Relaxed structures: As2Te3

In As2Te3, one Te atom in 21 (3-fold site) was replaced by Ag, In or Pb. All runs used one cell of 35 atoms, in which the atoms and the lattice relaxed.

As2Te3 (R-3m), relaxed in SCAN+rVV10 (VASP):
{"group": "R-3m", "cell": {"a": 4.037, "c": 29.585}, "sites": [["As", "6c", 0, 0, 0.3947], ["Te", "3a", 0, 0, 0], ["Te", "6c", 0, 0, 0.2183]]}

Ag substituting for Te (3-fold site) in As2Te3 (R-3m), 1 in 21, relaxed in r2SCAN+D3(BJ) (our DFT code):
{"group": "R3", "cell": {"a": 10.736, "c": 28.97}, "sites": [["Ag", "3a", 0, 0, 0.802], ["As", "3a", 0, 0, 0.3905], ["As", "3a", 0, 0, 0.5888], ["As", "9b", 0.0231, 0.2381, 0.0595], ["As", "9b", 0.0444, 0.2297, 0.2756], ["As", "9b", 0.1544, 0.7093, 0.4098], ["As", "9b", 0.1558, 0.7232, 0.5996], ["Te", "3a", 0, 0, 0.2181], ["Te", "3a", 0, 0, 0.9977], ["Te", "9b", 0.0472, 0.2351, 0.6674], ["Te", "9b", 0.0502, 0.2299, 0.8777], ["Te", "9b", 0.0506, 0.2398, 0.4496], ["Te", "9b", 0.1386, 0.7127, 0.2122], ["Te", "9b", 0.1422, 0.7111, 0.9982], ["Te", "9b", 0.1424, 0.7179, 0.7846]]}

Ag substituting for Te (3-fold site) in As2Te3 (R-3m), 1 in 21, relaxed in rVV10 (our DFT code):
{"group": "R3", "cell": {"a": 11.043, "c": 29.101}, "sites": [["Ag", "3a", 0, 0, 0.199], ["As", "3a", 0, 0, 0.4094], ["As", "3a", 0, 0, 0.6074], ["As", "9b", 0.0445, 0.8221, 0.258], ["As", "9b", 0.0552, 0.8218, 0.069], ["As", "9b", 0.1213, 0.431, 0.6048], ["As", "9b", 0.1503, 0.4361, 0.3919], ["Te", "3a", 0, 0, 0.0018], ["Te", "3a", 0, 0, 0.7838], ["Te", "9b", 0.0438, 0.8098, 0.6683], ["Te", "9b", 0.0467, 0.8071, 0.4552], ["Te", "9b", 0.0489, 0.8067, 0.8806], ["Te", "9b", 0.1429, 0.4258, 0.215], ["Te", "9b", 0.1441, 0.4298, 0.999], ["Te", "9b", 0.1539, 0.4379, 0.7912]]}

Ag substituting for Te (3-fold site) in As2Te3 (R-3m), 1 in 21, relaxed in SCAN+rVV10 (VASP):
{"group": "R3", "cell": {"a": 10.745, "c": 27.549}, "sites": [["Ag", "3a", 0, 0, 0.7951], ["As", "3a", 0, 0, 0.3967], ["As", "3a", 0, 0, 0.6015], ["As", "9b", 0.041, 0.2353, 0.0648], ["As", "9b", 0.0488, 0.2366, 0.2713], ["As", "9b", 0.1467, 0.7161, 0.599], ["As", "9b", 0.1533, 0.7133, 0.402], ["Te", "3a", 0, 0, 0.2127], ["Te", "3a", 0, 0, 0.9993], ["Te", "9b", 0.047, 0.228, 0.8729], ["Te", "9b", 0.0476, 0.2375, 0.667], ["Te", "9b", 0.0496, 0.2402, 0.4552], ["Te", "9b", 0.1394, 0.7103, 0.9998], ["Te", "9b", 0.1406, 0.7134, 0.7891], ["Te", "9b", 0.1426, 0.714, 0.2106]]}

Ag substituting for Te (3-fold site) in As2Te3 (R-3m), 1 in 21, relaxed in LDA (CP2K):
{"group": "R3", "cell": {"a": 10.694, "c": 27.811}, "sites": [["Ag", "3a", 0, 0, 0.2027], ["As", "3a", 0, 0, 0.3992], ["As", "3a", 0, 0, 0.6049], ["As", "9b", 0.0456, 0.8226, 0.263], ["As", "9b", 0.0503, 0.814, 0.0674], ["As", "9b", 0.1372, 0.4309, 0.6032], ["As", "9b", 0.145, 0.431, 0.3948], ["Te", "3a", 0, 0, 0.0009], ["Te", "3a", 0, 0, 0.7864], ["Te", "9b", 0.0423, 0.805, 0.6671], ["Te", "9b", 0.0467, 0.8077, 0.8791], ["Te", "9b", 0.0484, 0.8098, 0.4551], ["Te", "9b", 0.1431, 0.4271, 0.2129], ["Te", "9b", 0.1438, 0.4293, 0.9997], ["Te", "9b", 0.153, 0.4392, 0.793]]}

In substituting for Te (3-fold site) in As2Te3 (R-3m), 1 in 21, relaxed in r2SCAN+D3(BJ) (our DFT code):
{"group": "R3", "cell": {"a": 10.75, "c": 29.267}, "sites": [["As", "3a", 0, 0, 0.3916], ["As", "3a", 0, 0, 0.5903], ["As", "9b", 0.0241, 0.2329, 0.0571], ["As", "9b", 0.0424, 0.2269, 0.2761], ["As", "9b", 0.1467, 0.7122, 0.412], ["As", "9b", 0.1537, 0.7289, 0.5995], ["In", "3a", 0, 0, 0.8019], ["Te", "3a", 0, 0, 0.2181], ["Te", "3a", 0, 0, 0.999], ["Te", "9b", 0.0463, 0.2345, 0.4491], ["Te", "9b", 0.0481, 0.238, 0.6654], ["Te", "9b", 0.0505, 0.2358, 0.8788], ["Te", "9b", 0.138, 0.7114, 0.2135], ["Te", "9b", 0.1423, 0.7123, 0.9974], ["Te", "9b", 0.1458, 0.7149, 0.7841]]}

In substituting for Te (3-fold site) in As2Te3 (R-3m), 1 in 21, relaxed in rVV10 (our DFT code):
{"group": "R3", "cell": {"a": 11.071, "c": 29.252}, "sites": [["As", "3a", 0, 0, 0.4085], ["As", "3a", 0, 0, 0.6063], ["As", "9b", 0.0472, 0.8077, 0.2585], ["As", "9b", 0.0592, 0.8207, 0.0682], ["As", "9b", 0.1245, 0.4327, 0.6056], ["As", "9b", 0.1502, 0.4371, 0.3919], ["In", "3a", 0, 0, 0.2051], ["Te", "3a", 0, 0, 0.0006], ["Te", "3a", 0, 0, 0.784], ["Te", "9b", 0.0452, 0.8064, 0.4545], ["Te", "9b", 0.0463, 0.8097, 0.8803], ["Te", "9b", 0.0468, 0.8119, 0.669], ["Te", "9b", 0.1429, 0.4286, 0.9999], ["Te", "9b", 0.1444, 0.4301, 0.2147], ["Te", "9b", 0.1496, 0.4326, 0.7892]]}

In substituting for Te (3-fold site) in As2Te3 (R-3m), 1 in 21, relaxed in SCAN+rVV10 (VASP):
{"group": "R3", "cell": {"a": 10.751, "c": 28.191}, "sites": [["As", "3a", 0, 0, 0.3945], ["As", "3a", 0, 0, 0.599], ["As", "9b", 0.0375, 0.2362, 0.0617], ["As", "9b", 0.0474, 0.234, 0.2728], ["As", "9b", 0.1409, 0.7137, 0.4048], ["As", "9b", 0.1486, 0.7214, 0.6004], ["In", "3a", 0, 0, 0.793], ["Te", "3a", 0, 0, 0.2144], ["Te", "3a", 0, 0, 0.9996], ["Te", "9b", 0.0469, 0.2364, 0.6664], ["Te", "9b", 0.0476, 0.2362, 0.453], ["Te", "9b", 0.0494, 0.2336, 0.8767], ["Te", "9b", 0.1406, 0.7121, 0.2123], ["Te", "9b", 0.1425, 0.7116, 0.7871], ["Te", "9b", 0.1445, 0.7159, 0.9981]]}

In substituting for Te (3-fold site) in As2Te3 (R-3m), 1 in 21, relaxed in HSE06+D3(BJ) (our DFT code):
{"group": "R3", "cell": {"a": 10.537, "c": 28.173}, "sites": [["As", "3a", 0, 0, 0.4077], ["As", "3a", 0, 0, 0.6058], ["As", "9b", 0.0459, 0.8108, 0.2579], ["As", "9b", 0.0591, 0.818, 0.0672], ["As", "9b", 0.1287, 0.4321, 0.6068], ["As", "9b", 0.148, 0.4368, 0.392], ["In", "3a", 0, 0, 0.2012], ["Te", "3a", 0, 0, 0.0009], ["Te", "3a", 0, 0, 0.785], ["Te", "9b", 0.0446, 0.8113, 0.8801], ["Te", "9b", 0.0468, 0.8055, 0.4554], ["Te", "9b", 0.047, 0.8086, 0.6687], ["Te", "9b", 0.1443, 0.4317, 0.2142], ["Te", "9b", 0.1458, 0.4317, 0.0007], ["Te", "9b", 0.1478, 0.4306, 0.7901]]}

In substituting for Te (3-fold site) in As2Te3 (R-3m), 1 in 21, relaxed in LDA (CP2K):
{"group": "R3", "cell": {"a": 10.715, "c": 28.111}, "sites": [["As", "3a", 0, 0, 0.4007], ["As", "3a", 0, 0, 0.6053], ["As", "9b", 0.0472, 0.8093, 0.2624], ["As", "9b", 0.0539, 0.8146, 0.0662], ["As", "9b", 0.1354, 0.4301, 0.6045], ["As", "9b", 0.1461, 0.4322, 0.3943], ["In", "3a", 0, 0, 0.2067], ["Te", "3a", 0, 0, 0.0005], ["Te", "3a", 0, 0, 0.7862], ["Te", "9b", 0.0449, 0.8091, 0.8795], ["Te", "9b", 0.0467, 0.8082, 0.4546], ["Te", "9b", 0.0479, 0.81, 0.6684], ["Te", "9b", 0.1439, 0.4302, 0.0002], ["Te", "9b", 0.1447, 0.4302, 0.2132], ["Te", "9b", 0.1489, 0.4331, 0.7902]]}

Pb substituting for Te (3-fold site) in As2Te3 (R-3m), 1 in 21, relaxed in r2SCAN+D3(BJ) (our DFT code) (doubtful):
{"group": "R3", "cell": {"a": 10.722, "c": 29.706}, "sites": [["As", "3a", 0, 0, 0.4068], ["As", "3a", 0, 0, 0.6081], ["As", "9b", 0.0468, 0.8057, 0.2593], ["As", "9b", 0.0631, 0.816, 0.0647], ["As", "9b", 0.1307, 0.4327, 0.6099], ["As", "9b", 0.1427, 0.4383, 0.3915], ["Pb", "3a", 0, 0, 0.2029], ["Te", "3a", 0, 0, 0.7812], ["Te", "3a", 0, 0, 0.9997], ["Te", "9b", 0.0432, 0.8049, 0.4514], ["Te", "9b", 0.0462, 0.8124, 0.8842], ["Te", "9b", 0.0484, 0.8099, 0.669], ["Te", "9b", 0.1436, 0.429, 0.0013], ["Te", "9b", 0.1442, 0.4261, 0.7839], ["Te", "9b", 0.1466, 0.4333, 0.2187]]}

Pb substituting for Te (3-fold site) in As2Te3 (R-3m), 1 in 21, relaxed in rVV10 (our DFT code):
{"group": "R3", "cell": {"a": 11.069, "c": 29.453}, "sites": [["As", "3a", 0, 0, 0.3942], ["As", "3a", 0, 0, 0.5924], ["As", "9b", 0.027, 0.2335, 0.0608], ["As", "9b", 0.0456, 0.2301, 0.2739], ["As", "9b", 0.135, 0.7156, 0.4064], ["As", "9b", 0.1533, 0.7282, 0.5999], ["Pb", "3a", 0, 0, 0.7929], ["Te", "3a", 0, 0, 0.2158], ["Te", "3a", 0, 0, 0], ["Te", "9b", 0.0468, 0.2358, 0.4517], ["Te", "9b", 0.0479, 0.2387, 0.6662], ["Te", "9b", 0.0507, 0.2376, 0.8796], ["Te", "9b", 0.1394, 0.7108, 0.2128], ["Te", "9b", 0.1431, 0.7113, 0.7859], ["Te", "9b", 0.1467, 0.7153, 0.9977]]}

Pb substituting for Te (3-fold site) in As2Te3 (R-3m), 1 in 21, relaxed in r2SCAN+rVV10 (our DFT code):
{"group": "R3", "cell": {"a": 10.737, "c": 29.764}, "sites": [["As", "3a", 0, 0, 0.3919], ["As", "3a", 0, 0, 0.5932], ["As", "9b", 0.0315, 0.2338, 0.0568], ["As", "9b", 0.0374, 0.2283, 0.2752], ["As", "9b", 0.1393, 0.7134, 0.4074], ["As", "9b", 0.1492, 0.73, 0.602], ["Pb", "3a", 0, 0, 0.7972], ["Te", "3a", 0, 0, 0.0004], ["Te", "3a", 0, 0, 0.2188], ["Te", "9b", 0.0466, 0.2333, 0.4479], ["Te", "9b", 0.048, 0.2376, 0.6653], ["Te", "9b", 0.0515, 0.2408, 0.8828], ["Te", "9b", 0.1382, 0.7099, 0.2153], ["Te", "9b", 0.1432, 0.715, 0.9977], ["Te", "9b", 0.1457, 0.7128, 0.7824]]}

Pb substituting for Te (3-fold site) in As2Te3 (R-3m), 1 in 21, relaxed in SCAN+rVV10 (VASP):
{"group": "R3", "cell": {"a": 10.699, "c": 29.132}, "sites": [["As", "3a", 0, 0, 0.3996], ["As", "3a", 0, 0, 0.6067], ["As", "9b", 0.0476, 0.805, 0.2642], ["As", "9b", 0.056, 0.813, 0.0637], ["As", "9b", 0.1368, 0.4302, 0.6073], ["As", "9b", 0.1434, 0.4318, 0.3936], ["Pb", "3a", 0, 0, 0.2076], ["Te", "3a", 0, 0, 0.0003], ["Te", "3a", 0, 0, 0.783], ["Te", "9b", 0.0445, 0.8099, 0.8833], ["Te", "9b", 0.0454, 0.8076, 0.4512], ["Te", "9b", 0.0494, 0.8106, 0.6683], ["Te", "9b", 0.1441, 0.4303, 0.0008], ["Te", "9b", 0.1449, 0.4282, 0.7848], ["Te", "9b", 0.1454, 0.4315, 0.2172]]}

Pb substituting for Te (3-fold site) in As2Te3 (R-3m), 1 in 21, relaxed in HSE06+D3(BJ) (our DFT code):
{"group": "R3", "cell": {"a": 10.532, "c": 28.44}, "sites": [["As", "3a", 0, 0, 0.4056], ["As", "3a", 0, 0, 0.6056], ["As", "9b", 0.0478, 0.8057, 0.2612], ["As", "9b", 0.06, 0.8153, 0.0655], ["As", "9b", 0.133, 0.4318, 0.6069], ["As", "9b", 0.1447, 0.4351, 0.3929], ["Pb", "3a", 0, 0, 0.2032], ["Te", "3a", 0, 0, 0.0004], ["Te", "3a", 0, 0, 0.7846], ["Te", "9b", 0.0439, 0.8109, 0.8812], ["Te", "9b", 0.0465, 0.8061, 0.4543], ["Te", "9b", 0.0489, 0.8099, 0.6684], ["Te", "9b", 0.1434, 0.4256, 0.7871], ["Te", "9b", 0.1446, 0.4322, 0.2149], ["Te", "9b", 0.1457, 0.4313, 0.001]]}

Pb substituting for Te (3-fold site) in As2Te3 (R-3m), 1 in 21, relaxed in LDA (CP2K):
{"group": "R3", "cell": {"a": 10.695, "c": 28.459}, "sites": [["As", "3a", 0, 0, 0.4003], ["As", "3a", 0, 0, 0.6049], ["As", "9b", 0.048, 0.8067, 0.2638], ["As", "9b", 0.0545, 0.8134, 0.0648], ["As", "9b", 0.1367, 0.4299, 0.6051], ["As", "9b", 0.1445, 0.4315, 0.3947], ["Pb", "3a", 0, 0, 0.2087], ["Te", "3a", 0, 0, 0.0003], ["Te", "3a", 0, 0, 0.7859], ["Te", "9b", 0.0447, 0.8093, 0.8806], ["Te", "9b", 0.0466, 0.8083, 0.4538], ["Te", "9b", 0.0488, 0.811, 0.6683], ["Te", "9b", 0.1436, 0.4298, 0.0007], ["Te", "9b", 0.1442, 0.43, 0.2139], ["Te", "9b", 0.1455, 0.4295, 0.7876]]}
